Relaxed structures: Pb2CdSn3Te6

One point defect at a time was put into Pb2CdSn3Te6: Cd-on-Te antisite (next to 1 Cd, 1 Pb and 4 Sn); Te vacancy (next to 4 Cd and 2 Sn). The perfect cell has 24 atoms. Its lattice was held, and the atoms relaxed.

A neutral Cd-on-Te antisite (next to 1 Cd, 1 Pb and 4 Sn) in Pb2CdSn3Te6 (P4/mmm), 24-atom cell, relaxed in PBEsol (VASP):
24
Lattice="-4.4625 4.4625 0 -4.4625 -4.4625 0 4.4625 0 18.8256" pbc="T T T"
Te -4.463 0 0
Te 0 0 0.121
Te -2.231 -2.231 3.065
Te -2.231 2.231 3.065
Pb -4.463 0 3.219
Pb 0 0 3.403
Sn -2.231 -2.231 6.292
Sn -2.231 2.231 6.292
Te -4.463 0 6.412
Cd 0 0 6.606
Te -2.231 -2.231 9.336
Te -2.231 2.231 9.336
Cd -4.463 0 9.415
Cd 0 0 9.474
Te -4.463 0 12.4
Te 0 0 12.439
Sn -2.231 -2.231 12.457
Sn -2.231 2.231 12.457
Te -2.231 -2.231 15.594
Pb 0 0 15.633
Te -2.231 2.231 15.594
Pb -4.463 0 15.697
Sn -2.231 -2.231 18.8
Sn -2.231 2.231 18.8

A neutral Te vacancy (next to 4 Cd and 2 Sn) in Pb2CdSn3Te6 (P4/mmm), 24-atom cell, relaxed in PBEsol (VASP):
{"group": "I4/mmm", "cell": {"a": 6.311, "c": 37.651}, "sites": [["Cd", "4c", 0, 0.5, 0], ["Pb", "8g", 0, 0.5, 0.1643], ["Sn", "4e", 0, 0, 0.0825], ["Sn", "4e", 0, 0, 0.2519], ["Sn", "4e", 0, 0, 0.4257], ["Te", "2a", 0, 0, 0], ["Te", "4d", 0, 0.5, 0.25], ["Te", "4e", 0, 0, 0.1715], ["Te", "4e", 0, 0, 0.346], ["Te", "8g", 0, 0.5, 0.078]]}
